Computed properties of NbWSi (P-62m)

This crystal was built from NbMnSi (P-62m) by replacing Mn by W.

VASP relaxed the cell in PBEsol, with PBE PAW potentials (Si, Nb_sv, W_sv), a 500 eV cutoff, Gaussian smearing of 0.1 eV. A copy was also relaxed with the machine-learned potential PET-OMat-S and PBE (Quantum ESPRESSO).

Computing times, on virtual CPUs of a shared server
Method | k-points | One run
PBEsol (VASP) | 5×5×9 | not given
PBE (Quantum ESPRESSO) | 5×5×9 | 1.8 min on 4 CPUs
r2SCAN (Quantum ESPRESSO) | 5×5×9 | 4.2 min on 8 CPUs
PET-OMat-S | n/a | under 1 s on 1 CPU
One run is the wall time to compute the 9-atom cell from scratch, at fixed geometry with those k-points, plus any analysis of its bands, orbitals and charges, which differs between methods.

The density of states is a broadened average over interpolated bands, and can be 20% or more from the value at the Fermi level itself.

Property | PBEsol | PET-OMat-S | PBE
Formation energy (eV/atom) | −0.493 | −0.417 | −0.444
Volume per atom (Å³) | 15.18 | 15.67 | 15.55
Bulk modulus (GPa) | 246 | 222 | n/a
Density of states at E_F (states/eV per atom) | 0.36 | n/a | 0.37
Shear modulus (GPa) | 124 | 110 | n/a
Debye temperature from elasticity (K) | 448 | 424 | n/a
Highest phonon at Γ (cm⁻¹) | 487 | 463 | n/a

It has no band gap in PBEsol, and the states at the Fermi level are mainly W d and Nb d. With 7×7×11 k-points in place of 5×5×9, PBEsol gives a density of states at E_F of 0.39 states/eV per atom.

At 0 K, PBEsol finds no imaginary vibration at the zone centre, though PET-OMat-S finds it unstable, with imaginary vibration in a supercell of 18 atoms (down to 39i cm⁻¹).

The crystal is hexagonal (P-62m). Its primitive cell in POSCAR format:
NbWSi
1.0
6.9043 0 0
-3.4522 5.9793 0
0 0 3.3092
Si W Nb
3 3 3
Direct
0 0 0.5
0.6667 0.3333 0
0.3333 0.6667 0
0.2589 0 0
0.7411 0.7411 0
0 0.2589 0
0 0.5992 0.5
0.4008 0.4008 0.5
0.5992 0 0.5